Relaxed structures: MgCd3Se4

In MgCd3Se4, one Se atom in 16 was replaced by P or As. All runs used one cell of 32 atoms, in which the atoms and the lattice relaxed.

MgCd3Se4 (P-43m), relaxed in r2SCAN+D4:
{"group": "P-43m", "cell": {"a": 6.063}, "sites": [["Cd", "3c", 0, 0.5, 0.5], ["Mg", "1a", 0, 0, 0], ["Se", "4e", 0.2445, 0.2445, 0.7555]]}

P substituting for Se in MgCd3Se4 (P-43m), 1 in 16, relaxed in r2SCAN:
{"group": "R3m", "cell": {"a": 17.17, "c": 10.526}, "sites": [["Cd", "9b", 0.0832, 0.1663, 0.6656], ["Cd", "9b", 0.1561, 0.078, 0.3294], ["Cd", "18c", 0.0005, 0.2501, 0.0022], ["Mg", "3a", 0, 0, 0.0021], ["Mg", "9b", 0.0003, 0.5001, 0.9997], ["P", "3a", 0, 0, 0.2404], ["Se", "9b", 0.0818, 0.1636, 0.9176], ["Se", "9b", 0.1669, 0.3339, 0.5784], ["Se", "9b", 0.1704, 0.0852, 0.5831], ["Se", "18c", 0.0026, 0.2504, 0.2537]]}

P substituting for Se in MgCd3Se4 (P-43m), 1 in 16, relaxed in PBEsol:
{"group": "R3m", "cell": {"a": 17.053, "c": 10.448}, "sites": [["Cd", "9b", 0.0831, 0.1662, 0.1655], ["Cd", "9b", 0.1561, 0.0781, 0.8293], ["Cd", "18c", 0.0004, 0.25, 0.5022], ["Mg", "3a", 0, 0, 0.5028], ["Mg", "9b", 0.0005, 0.5002, 0.4996], ["P", "3a", 0, 0, 0.7417], ["Se", "9b", 0.0821, 0.1643, 0.4173], ["Se", "9b", 0.1669, 0.3338, 0.0797], ["Se", "9b", 0.1696, 0.0848, 0.0826], ["Se", "18c", 0.0015, 0.2499, 0.7534]]}

P substituting for Se in MgCd3Se4 (P-43m), 1 in 16, relaxed in r2SCAN+D4:
{"group": "R3m", "cell": {"a": 17.105, "c": 10.486}, "sites": [["Cd", "9b", 0.0832, 0.1663, 0.1655], ["Cd", "9b", 0.1561, 0.078, 0.8294], ["Cd", "18c", 0.0004, 0.25, 0.5024], ["Mg", "3a", 0, 0, 0.5018], ["Mg", "9b", 0.0003, 0.5001, 0.4997], ["P", "3a", 0, 0, 0.7399], ["Se", "9b", 0.0818, 0.1635, 0.4175], ["Se", "9b", 0.167, 0.3339, 0.0783], ["Se", "9b", 0.1705, 0.0853, 0.0831], ["Se", "18c", 0.0026, 0.2504, 0.7539]]}

P substituting for Se in MgCd3Se4 (P-43m), 1 in 16, relaxed in HSE06:
{"group": "R3m", "cell": {"a": 17.178, "c": 10.573}, "sites": [["Cd", "9b", 0.0832, 0.1664, 0.6662], ["Cd", "9b", 0.1567, 0.0783, 0.3311], ["Cd", "18c", 0.0007, 0.2502, 0.0019], ["Mg", "3a", 0, 0, 0.0025], ["Mg", "9b", 0.0001, 0.5001, 0.0003], ["P", "3a", 0, 0, 0.2394], ["Se", "9b", 0.0819, 0.1638, 0.9172], ["Se", "9b", 0.1669, 0.3338, 0.5784], ["Se", "9b", 0.1703, 0.0852, 0.5833], ["Se", "18c", 0.0028, 0.2503, 0.2528]]}

As substituting for Se in MgCd3Se4 (P-43m), 1 in 16, relaxed in r2SCAN:
{"group": "R3m", "cell": {"a": 17.2, "c": 10.558}, "sites": [["As", "3a", 0, 0, 0.2386], ["Cd", "9b", 0.0834, 0.1669, 0.6652], ["Cd", "9b", 0.1606, 0.0803, 0.3326], ["Cd", "18c", 0, 0.2498, 0.0023], ["Mg", "3a", 0, 0, 0.994], ["Mg", "9b", 0.0006, 0.5003, 0.0003], ["Se", "9b", 0.0823, 0.1645, 0.9167], ["Se", "9b", 0.167, 0.3339, 0.5782], ["Se", "9b", 0.1707, 0.0853, 0.5851], ["Se", "18c", 0.0028, 0.2513, 0.2533]]}

As substituting for Se in MgCd3Se4 (P-43m), 1 in 16, relaxed in PBEsol:
{"group": "R3m", "cell": {"a": 17.084, "c": 10.479}, "sites": [["As", "3a", 0, 0, 0.2396], ["Cd", "9b", 0.0834, 0.1668, 0.6652], ["Cd", "9b", 0.1607, 0.0803, 0.3325], ["Cd", "18c", 0.0836, 0.4169, 0.669], ["Mg", "3a", 0, 0, 0.994], ["Mg", "9b", 0.0007, 0.5004, 0.0001], ["Se", "9b", 0.0827, 0.1654, 0.9164], ["Se", "9b", 0.1669, 0.3339, 0.5794], ["Se", "9b", 0.1698, 0.0849, 0.5847], ["Se", "18c", 0.0019, 0.2508, 0.2529]]}

As substituting for Se in MgCd3Se4 (P-43m), 1 in 16, relaxed in r2SCAN+D4:
{"group": "R3m", "cell": {"a": 17.133, "c": 10.518}, "sites": [["As", "3a", 0, 0, 0.2381], ["Cd", "9b", 0.0834, 0.1669, 0.6651], ["Cd", "9b", 0.1605, 0.0802, 0.3326], ["Cd", "18c", 0, 0.2497, 0.0024], ["Mg", "3a", 0, 0, 0.9936], ["Mg", "9b", 0.0006, 0.5003, 0.0002], ["Se", "9b", 0.0823, 0.1645, 0.9166], ["Se", "9b", 0.167, 0.334, 0.5781], ["Se", "9b", 0.1708, 0.0854, 0.5851], ["Se", "18c", 0.0028, 0.2513, 0.2534]]}

As substituting for Se in MgCd3Se4 (P-43m), 1 in 16, relaxed in HSE06:
{"group": "R3m", "cell": {"a": 17.214, "c": 10.599}, "sites": [["As", "3a", 0, 0, 0.2377], ["Cd", "9b", 0.0835, 0.167, 0.6657], ["Cd", "9b", 0.1613, 0.0806, 0.3342], ["Cd", "18c", 0.0002, 0.2499, 0.0019], ["Mg", "3a", 0, 0, 0.9939], ["Mg", "9b", 0.0005, 0.5003, 0.0007], ["Se", "9b", 0.0824, 0.1648, 0.9163], ["Se", "9b", 0.1669, 0.3339, 0.5782], ["Se", "9b", 0.1706, 0.0853, 0.5855], ["Se", "18c", 0.003, 0.2511, 0.2526]]}
